Relaxed structures: TiAl2

Films of TiAl2 with (001) faces were cut to different thicknesses. Each has the bulk's composition, and bare surfaces. Indices refer to the conventional cell of the ordered crystal (Cmcm). The in-plane lattice was held at the bulk's, and all atoms relaxed.

The (001) surface of TiAl2 (Cmcm), 3.8 Å film, relaxed in PBEsol (VASP):
6
Lattice="6.7143 -0.0004 0 -1.1546 3.7648 0 0 0 14.8783" pbc="T T F"
Ti 0.94 0.288 6.497
Al 5.113 1.568 6.546
Al 2.425 2.803 6.534
Al 3.134 0.961 8.344
Al 0.446 2.196 8.333
Ti 4.619 3.476 8.382

The (001) surface of TiAl2 (Cmcm), 5.6 Å film, relaxed in PBEsol (VASP):
9
Lattice="6.7143 -0.0004 0 -1.1546 3.7648 0 0 0 16.7566" pbc="T T F"
Al 5.152 1.58 6.469
Al 2.468 2.816 6.533
Ti 0.994 0.305 6.552
Al 3.169 0.972 8.378
Al 0.371 2.173 8.378
Ti 4.594 3.468 8.378
Ti 0.994 0.305 10.204
Al 2.468 2.816 10.223
Al 5.152 1.58 10.288

The (001) surface of TiAl2 (Cmcm), 7.5 Å film, relaxed in PBEsol (VASP):
12
Lattice="6.7143 -0.0004 0 -1.1546 3.7648 0 0 0 18.6349" pbc="T T F"
Ti 0.928 0.285 6.539
Al 5.075 1.556 6.488
Al 2.416 2.8 6.502
Al 0.352 2.167 8.34
Al 3.085 0.946 8.362
Ti 4.533 3.45 8.419
Ti 1.026 0.315 10.215
Al 5.208 1.597 10.295
Al 2.474 2.818 10.273
Al 3.144 0.964 12.133
Al 0.485 2.208 12.147
Ti 4.631 3.48 12.095

The (001) surface of TiAl2 (Cmcm), 9.4 Å film, relaxed in PBEsol (VASP):
15
Lattice="6.7143 -0.0004 0 -1.1546 3.7648 0 0 0 20.5131" pbc="T T F"
Ti 0.975 0.299 6.534
Al 5.119 1.57 6.48
Al 2.453 2.812 6.493
Al 0.397 2.181 8.349
Al 3.116 0.956 8.358
Ti 4.575 3.462 8.4
Ti 1.059 0.325 10.257
Al 5.202 1.595 10.257
Al 2.509 2.829 10.257
Ti 4.575 3.462 12.113
Al 3.116 0.956 12.155
Al 0.397 2.181 12.164
Ti 0.975 0.299 13.979
Al 5.119 1.57 14.033
Al 2.453 2.812 14.021
